Monoclinic Sr4In2Ge2BiAs from first principles

This crystal was modelled from Sr2AlGeAs (P21/m) by replacing 50% of the As by Bi in an ordered pattern, then replacing Al by In.

Method
Structure relaxed by PBEsol in the program GPAW.

Computing times, on virtual CPUs of a shared Intel Xeon server
Method | k-points | One run
PBEsol (GPAW) | 4×8×4 | 2.5 min on 6 CPUs
r2SCAN (VASP) | 4×8×4 | not given
mBEEF (VASP) | 4×8×4 | not given
One run is the wall time to compute the 10-atom cell from scratch, at fixed geometry with those k-points, plus any analysis of its bands, orbitals and charges, which differs between methods.

An atom moved by 0.9 Å as the cell relaxed, so its bonds may not be those that it was built with. The cell's proportions changed by 27% as it relaxed. The density of states is a broadened average over interpolated bands, and can be 20% or more from the value at the Fermi level itself.

Structure
The crystal is monoclinic (Pm). Its primitive cell in POSCAR format:
Sr4In2Ge2BiAs
1.0
7.0105 0 0.8019
0 4.6028 0
-1.5806 0 9.4138
In Ge Bi As Sr
2 2 1 1 4
Direct
0.4982 0.75 0.624
0.4823 0.25 0.3644
0.7072 0.75 0.3792
0.2819 0.25 0.6098
0.7708 0.75 0.8739
0.229 0.25 0.1363
0.1523 0.75 0.3478
0.8419 0.25 0.6309
0.2654 0.75 0.9194
0.7708 0.25 0.1144

Properties
Method | Formation energy (eV/atom) | Volume per atom (Å³) | Density of states at E_F (states/eV per atom)
PBEsol | −0.643 | 30.96 | 0.12

It has no band gap in PBEsol. The machine-learned potential PET-OMAD-S has no result, as it relaxes the parent to another structure.